Crystal record: K2AuInI6 (P4/mmm)

K2AuInI6 was built from Cs2AuInI6 (P4/mmm; itself made from CsPbI3 by substitution) by replacing Cs by K.

Structure relaxed by PBE in the program GPAW. Relaxed separately: the machine-learned potential PET-OMat-S.

Computing times, on virtual CPUs of a shared server
Method | k-points | One run
PBE (GPAW) | 5×5×3 | 3.8 min on 2 CPUs
PET-OMat-S | n/a | under 1 s on 1 CPU
One run is the wall time to compute the 10-atom cell from scratch, at fixed geometry with those k-points, plus any analysis of its bands, orbitals and charges, which differs between methods.

A machine-learned potential finds that this structure, once disturbed, distorts and gains at least 111 meV per atom. The density of states is a broadened average over interpolated bands, and can be 20% or more from the value at the Fermi level itself. The orbitals' densities at the program's own Fermi level add up to more than the PBE density of states. Two such values in three are over 10% too low, and some by half. The formation energy's elemental references include the I2 molecule.

The crystal is tetragonal (P4/mmm). Its primitive cell in extended XYZ format, in Å:
10
Lattice="5.922 0 0 0 5.922 0 0 0 12.0393" pbc="T T T"
In 0 0 0
I 0 2.961 0
I 2.961 0 0
I 0 0 2.939
I 0 2.961 6.02
I 2.961 0 6.02
I 0 0 9.1
K 2.961 2.961 3.445
K 2.961 2.961 8.595
Au 0 0 6.02

Formation energy (eV/atom): PBE gives −0.855, PET-OMat-S gives −0.843
Volume per atom (Å³): PBE gives 42.22, PET-OMat-S gives 42.06
Bulk modulus (GPa): PET-OMat-S gives 20
Density of states at E_F (states/eV per atom): PBE gives 0.11

It has no band gap in PBE.

At 0 K, PET-OMat-S finds a vibration that is very soft or unstable.